Crystal record: Ti10Mn8FeCo (I4/mmm)

This crystal was derived from Ti5Mn4Fe (P4/mmm) by replacing 50% of the Fe by Ru in an ordered pattern, then replacing Ru by Co.

Structure relaxed by PBEsol in a DFT program. Relaxed separately: the machine-learned potential MACE-MPA-0 and r2SCAN.

Computing times, on virtual CPUs of a shared AMD EPYC server
Method | k-points | One run
PBEsol | 7×7×7 | 1.8 min on 1 CPU
r2SCAN | 7×7×7 | 66 s on 2 CPUs
MACE-MPA-0 | n/a | under 1 s on 1 CPU
One run is the wall time to compute the 20-atom cell from scratch, at fixed geometry with those k-points, plus any analysis of its bands, orbitals and charges, which differs between methods.

PBEsol: This metal's shear constants change too much with the k-mesh or smearing to give. The properties listed below are for a state with no moment on Co, Fe or Mn. The formation energy's elemental references include antiferromagnetic fcc Mn. The density of states is a broadened average over interpolated bands, and can be 20% or more from the value at the Fermi level itself.

The crystal is tetragonal (I4/mmm). Its primitive cell in POSCAR format:
Ti10Mn8FeCo
1.0
-2.9345 2.9345 0
-2.9345 -2.9345 0
2.9345 0 14.675
Ti Mn Co Fe
10 8 1 1
Direct
0 0 0
0.5 0.5 0
0.1003 0.1003 0.2005
0.6003 0.6003 0.2005
0.3997 0.3997 0.7995
0.8997 0.8997 0.7995
0.1994 0.1994 0.3988
0.6994 0.6994 0.3988
0.3006 0.3006 0.6012
0.8006 0.8006 0.6012
0.0499 0.5499 0.0998
0.5499 0.0499 0.0998
0.4501 0.9501 0.9002
0.9501 0.4501 0.9002
0.1505 0.6505 0.301
0.6505 0.1505 0.301
0.3495 0.8495 0.699
0.8495 0.3495 0.699
0.25 0.75 0.5
0.75 0.25 0.5

At 0 K, PBEsol finds no imaginary vibration at the zone centre.

Property | PBEsol | MACE-MPA-0 | r2SCAN
Formation energy (eV/atom) | −0.332 | −0.334 | −0.122
Volume per atom (Å³) | 12.64 | 13.17 | 12.92
Bulk modulus (GPa) | 201 | 170 | n/a
Density of states within 0.4 eV of E_F (states/eV per atom) | 1.06 | n/a | 1.05

It has no band gap in PBEsol, and the states at the Fermi level are mainly Mn d.